Relaxed structures: Li2MgPb

Biaxial strain was applied to Li2MgPb in the (10-10) plane. Positive strain is tensile. The atoms and the rest of the lattice relaxed, so that the only stress is the imposed one.

Li2MgPb (P63/mmc), relaxed in r2SCAN (VASP):
{"group": "P6_3/mmc", "cell": {"a": 4.891, "c": 8.77}, "sites": [["Li", "4f", "1/3", "2/3", 0.5813], ["Mg", "2b", 0, 0, 0.25], ["Pb", "2c", "1/3", "2/3", 0.25]]}

Li2MgPb (P63/mmc), -2.4% biaxial strain in the (10-10) plane, relaxed in PBEsol (GPAW):
{"group": "Cmcm", "cell": {"a": 4.743, "b": 8.506, "c": 8.435}, "sites": [["Li", "8f", 0, 0.3346, 0.0822], ["Mg", "4c", 0, 0.0045, 0.25], ["Pb", "4c", 0, 0.3253, 0.75]]}

Li2MgPb (P63/mmc), -2.4% biaxial strain in the (10-10) plane, relaxed in r2SCAN (VASP):
{"group": "Cmcm", "cell": {"a": 4.773, "b": 8.551, "c": 8.561}, "sites": [["Li", "8f", 0, 0.3336, 0.0814], ["Mg", "4c", 0, 0.0035, 0.25], ["Pb", "4c", 0, 0.3264, 0.75]]}

Li2MgPb (P63/mmc), -1.2% biaxial strain in the (10-10) plane, relaxed in PBEsol (GPAW):
{"group": "Cmcm", "cell": {"a": 4.802, "b": 8.459, "c": 8.538}, "sites": [["Li", "8f", 0, 0.3339, 0.0819], ["Mg", "4c", 0, 0.002, 0.25], ["Pb", "4c", 0, 0.3296, 0.75]]}

Li2MgPb (P63/mmc), -1.2% biaxial strain in the (10-10) plane, relaxed in r2SCAN (VASP):
{"group": "Cmcm", "cell": {"a": 4.832, "b": 8.511, "c": 8.667}, "sites": [["Li", "8f", 0, 0.3335, 0.0813], ["Mg", "4c", 0, 0.0016, 0.25], ["Pb", "4c", 0, 0.33, 0.75]]}

Li2MgPb (P63/mmc), +1.2% biaxial strain in the (10-10) plane, relaxed in PBEsol (GPAW):
{"group": "Cmcm", "cell": {"a": 4.918, "b": 8.386, "c": 8.746}, "sites": [["Li", "8f", 0, 0.3329, 0.0812], ["Mg", "4c", 0, 0.0016, 0.75], ["Pb", "4c", 0, 0.3365, 0.75]]}

Li2MgPb (P63/mmc), +1.2% biaxial strain in the (10-10) plane, relaxed in r2SCAN (VASP):
{"group": "Cmcm", "cell": {"a": 4.95, "b": 8.435, "c": 8.877}, "sites": [["Li", "8f", 0, 0.3331, 0.0808], ["Mg", "4c", 0, 0.0018, 0.75], ["Pb", "4c", 0, 0.3368, 0.75]]}

Li2MgPb (P63/mmc), +2.4% biaxial strain in the (10-10) plane, relaxed in PBEsol (GPAW):
{"group": "Cmcm", "cell": {"a": 4.977, "b": 8.347, "c": 8.85}, "sites": [["Li", "8f", 0, 0.3323, 0.0808], ["Mg", "4c", 0, 0.0032, 0.75], ["Pb", "4c", 0, 0.34, 0.75]]}

Li2MgPb (P63/mmc), +2.4% biaxial strain in the (10-10) plane, relaxed in r2SCAN (VASP):
{"group": "Cmcm", "cell": {"a": 5.008, "b": 8.403, "c": 8.982}, "sites": [["Li", "8f", 0, 0.3329, 0.0806], ["Mg", "4c", 0, 0.0037, 0.75], ["Pb", "4c", 0, 0.3401, 0.75]]}

Li2MgPb (P63/mmc), +2.4% biaxial strain in the (10-10) plane, other dimensions held, relaxed in PBEsol (GPAW):
{"group": "Cmcm", "cell": {"a": 4.977, "b": 8.418, "c": 8.85}, "sites": [["Li", "8f", 0, 0.3327, 0.0808], ["Mg", "4c", 0, 0.0025, 0.75], ["Pb", "4c", 0, 0.3384, 0.75]]}

Li2MgPb (P63/mmc), +2.4% biaxial strain in the (10-10) plane, other dimensions held, relaxed in r2SCAN (VASP):
{"group": "Cmcm", "cell": {"a": 5.008, "b": 8.471, "c": 8.982}, "sites": [["Li", "8f", 0, 0.3331, 0.0805], ["Mg", "4c", 0, 0.0028, 0.75], ["Pb", "4c", 0, 0.3384, 0.75]]}
